Relaxed structures: Sc3Cu2

Films of Sc3Cu2 were cut with (110) or (101) faces. Each has the bulk's composition, and bare surfaces. The in-plane lattice was held at the bulk's, and all atoms relaxed.

Sc3Cu2 (P4/mmm), relaxed in r2SCAN:
{"group": "P4/mmm", "cell": {"a": 3.233, "c": 17.846}, "sites": [["Cu", "2h", 0.5, 0.5, 0.0898], ["Cu", "2h", 0.5, 0.5, 0.2725], ["Sc", "1a", 0, 0, 0], ["Sc", "1d", 0.5, 0.5, 0.5], ["Sc", "2g", 0, 0, 0.1813], ["Sc", "2g", 0, 0, 0.3626]]}

Sc3Cu2 (P4/mmm), relaxed in PBEsol:
{"group": "P4/mmm", "cell": {"a": 3.207, "c": 17.519}, "sites": [["Cu", "2h", 0.5, 0.5, 0.0908], ["Cu", "2h", 0.5, 0.5, 0.2748], ["Sc", "1a", 0, 0, 0], ["Sc", "1d", 0.5, 0.5, 0.5], ["Sc", "2g", 0, 0, 0.1832], ["Sc", "2g", 0, 0, 0.3666]]}

The (110) surface of Sc3Cu2 (P4/mmm), 9.1 Å film, relaxed in r2SCAN:
40
Lattice="17.8464 0 0 0 4.5722 0 0 0 19.8031" pbc="T T F"
Sc 0 2.286 6.341
Sc 3.241 2.286 6.348
Sc 14.605 2.286 6.348
Sc 6.506 2.286 6.596
Sc 11.34 2.286 6.596
Cu 1.606 0 6.689
Cu 4.854 0 6.73
Sc 8.923 0 6.725
Cu 12.992 0 6.73
Cu 16.24 0 6.689
Cu 1.616 2.286 8.456
Cu 4.719 2.286 8.529
Cu 13.127 2.286 8.529
Cu 16.231 2.286 8.456
Sc 8.923 2.286 8.743
Sc 0 0 8.801
Sc 3.198 0 8.792
Sc 6.447 0 8.805
Sc 11.399 0 8.805
Sc 14.648 0 8.792
Sc 0 2.286 11.002
Sc 3.198 2.286 11.011
Sc 6.447 2.286 10.998
Sc 11.399 2.286 10.998
Sc 14.648 2.286 11.011
Sc 8.923 0 11.06
Cu 1.616 0 11.348
Cu 4.719 0 11.275
Cu 13.127 0 11.275
Cu 16.231 0 11.348
Cu 1.606 2.286 13.114
Cu 4.854 2.286 13.073
Sc 8.923 2.286 13.078
Cu 12.992 2.286 13.073
Cu 16.24 2.286 13.114
Sc 6.506 0 13.207
Sc 11.34 0 13.207
Sc 0 0 13.462
Sc 3.241 0 13.456
Sc 14.605 0 13.456

The (110) surface of Sc3Cu2 (P4/mmm), 9.1 Å film, relaxed in PBEsol:
40
Lattice="17.5201 0 0 0 4.5345 0 0 0 19.8031" pbc="T T F"
Sc 0 2.267 6.367
Sc 3.208 2.267 6.386
Sc 14.312 2.267 6.386
Sc 6.425 2.267 6.604
Sc 11.095 2.267 6.604
Cu 1.59 0 6.725
Sc 8.76 0 6.685
Cu 15.93 0 6.725
Cu 4.801 0 6.757
Cu 12.719 0 6.757
Cu 1.594 2.267 8.481
Cu 15.926 2.267 8.481
Cu 4.692 2.267 8.562
Cu 12.828 2.267 8.562
Sc 8.76 2.267 8.718
Sc 0 0 8.822
Sc 3.171 0 8.809
Sc 6.417 0 8.81
Sc 11.103 0 8.81
Sc 14.349 0 8.809
Sc 0 2.267 10.981
Sc 3.171 2.267 10.994
Sc 6.417 2.267 10.993
Sc 11.103 2.267 10.993
Sc 14.349 2.267 10.994
Sc 8.76 0 11.085
Cu 4.692 0 11.241
Cu 12.828 0 11.241
Cu 1.594 0 11.322
Cu 15.926 0 11.322
Cu 4.801 2.267 13.046
Cu 12.719 2.267 13.046
Cu 1.59 2.267 13.078
Sc 8.76 2.267 13.119
Cu 15.93 2.267 13.078
Sc 6.425 0 13.199
Sc 11.095 0 13.199
Sc 0 0 13.436
Sc 3.208 0 13.417
Sc 14.312 0 13.417

The (101) surface of Sc3Cu2 (P4/mmm), 12.6 Å film, relaxed in r2SCAN:
40
Lattice="18.1369 0 0 0 3.233 0 0 0 25.0453" pbc="T T F"
Sc 11.133 0 6.712
Cu 1.762 1.617 6.656
Cu 4.33 1.617 7.163
Sc 14.396 0 7.267
Sc 17.747 0 7.721
Sc 8.505 1.617 7.676
Cu 12.496 1.617 8.341
Sc 2.653 0 8.536
Cu 15.862 1.617 8.828
Sc 5.756 0 8.947
Sc 10.585 0 9.719
Cu 0.599 1.617 9.751
Sc 13.785 0 10.315
Cu 4.007 1.617 10.435
Sc 7.817 1.617 10.833
Sc 16.89 0 10.904
Sc 2.002 0 11.568
Cu 11.871 1.617 11.667
Sc 5.276 0 12.202
Cu 15.086 1.617 12.35
Cu 0.11 1.617 12.696
Sc 9.92 0 12.843
Cu 3.324 1.617 13.378
Sc 13.194 0 13.477
Sc 16.443 0 14.142
Sc 7.379 1.617 14.213
Cu 11.188 1.617 14.61
Sc 1.411 0 14.73
Sc 4.611 0 15.326
Cu 14.597 1.617 15.295
Sc 9.44 0 16.098
Cu 17.471 1.617 16.217
Sc 12.543 0 16.509
Cu 2.7 1.617 16.704
Sc 15.586 0 17.324
Sc 6.691 1.617 17.369
Sc 0.8 0 17.778
Cu 10.866 1.617 17.882
Sc 4.063 0 18.333
Cu 13.434 1.617 18.39

The (101) surface of Sc3Cu2 (P4/mmm), 12.6 Å film, relaxed in PBEsol:
40
Lattice="17.8111 0 0 0 3.2064 0 0 0 25.0453" pbc="T T F"
Cu 1.741 1.603 6.732
Sc 10.919 0 6.755
Cu 4.338 1.603 7.243
Sc 14.124 0 7.304
Sc 8.319 1.603 7.707
Sc 17.427 0 7.772
Cu 12.247 1.603 8.415
Sc 2.649 0 8.582
Cu 15.55 1.603 8.889
Sc 5.726 0 9.008
Sc 10.311 0 9.716
Cu 0.623 1.603 9.772
Sc 13.519 0 10.334
Cu 3.978 1.603 10.453
Sc 16.601 0 10.923
Sc 7.697 1.603 10.871
Sc 2.005 0 11.593
Cu 11.614 1.603 11.629
Sc 5.245 0 12.218
Cu 14.798 1.603 12.333
Cu 0.125 1.603 12.712
Sc 9.678 0 12.827
Cu 3.309 1.603 13.416
Sc 12.918 0 13.452
Sc 16.133 0 14.122
Sc 7.226 1.603 14.175
Cu 10.945 1.603 14.592
Sc 1.404 0 14.711
Sc 4.612 0 15.329
Cu 14.3 1.603 15.274
Sc 9.196 0 16.038
Cu 17.184 1.603 16.156
Sc 12.274 0 16.463
Cu 2.676 1.603 16.631
Sc 15.307 0 17.274
Sc 6.604 1.603 17.339
Sc 0.799 0 17.742
Cu 10.585 1.603 17.802
Sc 4.004 0 18.29
Cu 13.182 1.603 18.314
